Relaxed structures: AgCl

In AgCl, every Cl atom was replaced by F, Br or I. Each began in the structure of AgCl, and the atoms and the lattice relaxed within its symmetry.

AgF (Fm-3m), unstable to distortion according to a learned potential, relaxed in LDA (Quantum ESPRESSO):
{"group": "Fm-3m", "cell": {"a": 4.79}, "sites": [["Ag", "4a", 0, 0, 0], ["F", "4b", 0, 0, 0.5]]}

AgBr (Fm-3m), relaxed in LDA (Quantum ESPRESSO):
{"group": "Fm-3m", "cell": {"a": 5.587}, "sites": [["Ag", "4a", 0, 0, 0], ["Br", "4b", 0, 0, 0.5]]}

AgI (Fm-3m), relaxed in LDA (Quantum ESPRESSO):
{"group": "Fm-3m", "cell": {"a": 5.899}, "sites": [["Ag", "4a", 0, 0, 0], ["I", "4b", 0, 0, 0.5]]}

AgBr (Fm-3m), held on the lattice of AgCl, relaxed in LDA (Quantum ESPRESSO):
{"group": "Fm-3m", "cell": {"a": 5.355}, "sites": [["Ag", "4a", 0, 0, 0], ["Br", "4b", 0, 0, 0.5]]}
